Computed properties of Ti2Cl3Br3 (Cm)

The starting structure is that of RuCl3 (C2/m), with Ru replaced by Ti and half of the Cl replaced by Br in one ordered arrangement.

PBE+D3(BJ): plane-wave DFT (VASP), gave the structure

Computing times, on virtual CPUs of a shared server
Method | k-points | One run
PBE+D3(BJ) (VASP) | 7×7×6 | 2 min on 8 CPUs
One run is the wall time to compute the 8-atom cell from scratch, at fixed geometry with those k-points, plus any analysis of its bands, orbitals and charges, which differs between methods.

The density of states is a broadened average over interpolated bands, and can be 20% or more from the value at the Fermi level itself. The orbitals' densities at the program's own Fermi level add up to more than the PBE+D3(BJ) density of states. Two such values in three are over 10% too low, and some by half. PBE+D3(BJ) often misses the gap of magnetic compounds like this one. The formation energy's elemental references include the Br2 molecule. Bulk Ti2Cl3Br3 was computed with parallel spins. At its relaxed geometry under PBE+D3(BJ), one antiparallel start ends about 140 meV per magnetic atom higher, and no other order was tried. A review of the runs doubts the band gap, as a threshold in the analysis may have set a very small gap to zero, or decided whether a gap counts as direct.

Monoclinic, Cm (No. 8), with a = 6.070 Å, b = 10.659 Å, c = 6.507 Å, β = 109.2°
Cl 4b (0.251, 0.1740, 0.233), 2a (0.271, 0, 0.795)
Ti 4b (0.497, 0.1762, 0.002)
Br 4b (0.242, 0.3327, 0.745), 2a (0.750, 0, 0.243)

Property | PBE+D3(BJ)
Formation energy (eV/atom) | −1.563
Spin moment per atom (μB) | 0.25
Volume per atom (Å³) | 24.85
Density of states at E_F (states/eV per atom) | 0.39

It has no band gap in PBE+D3(BJ), and the states at the Fermi level are mainly Ti d.